Relaxed structures: MgAg

In MgAg, every Ag atom was replaced by Li, Pd or Au. Each began in the structure of MgAg, and the atoms and the lattice relaxed within its symmetry.

MgPd (Pm-3m), held on the lattice of MgAg, relaxed in PBEsol (GPAW):
{"group": "Pm-3m", "cell": {"a": 3.282}, "sites": [["Mg", "1b", 0.5, 0.5, 0.5], ["Pd", "1a", 0, 0, 0]]}
